Relaxed structures: La2O3

Films of La2O3 with (001) faces were cut to different thicknesses. Each has the bulk's composition, and bare surfaces. The in-plane lattice was held at the bulk's, and all atoms relaxed.

The (001) surface of La2O3 (P-3m1), 6.0 Å film, relaxed in PBEsol (Quantum ESPRESSO):
5
Lattice="3.9101 0 0 -1.955 3.3842 0 0 0 17.2731" pbc="T T F"
O 0 1.128 6.555
La 1.955 2.255 7.16
O 1.955 0 8.637
La 0 1.129 10.113
O 1.955 2.257 10.718

The (001) surface of La2O3 (P-3m1), 12.1 Å film, relaxed in PBEsol (Quantum ESPRESSO):
10
Lattice="3.9101 0 0 -1.955 3.3842 0 0 0 23.3092" pbc="T T F"
O 0 1.126 6.546
La 1.955 2.254 7.15
O 0 3.384 8.644
La 0 1.128 10.113
O 1.955 2.256 10.771
O 0 1.128 12.538
La 1.955 2.256 13.196
O 1.955 0.001 14.666
La 0 1.13 16.159
O 1.955 2.258 16.763

The (001) surface of La2O3 (P-3m1), 18.1 Å film, relaxed in PBEsol (Quantum ESPRESSO):
15
Lattice="3.9101 0 0 -1.955 3.3842 0 0 0 29.3452" pbc="T T F"
O 0 1.126 6.541
La 1.955 2.253 7.146
O 0 3.383 8.639
La 0 1.128 10.108
O 1.955 2.255 10.766
O 0 1.128 12.531
La 1.955 2.255 13.188
O 1.955 0 14.673
La 0 1.129 16.157
O 1.955 2.256 16.814
O 0 1.129 18.58
La 1.955 2.257 19.237
O 1.955 0.001 20.707
La 0 1.131 22.2
O 1.955 2.258 22.804
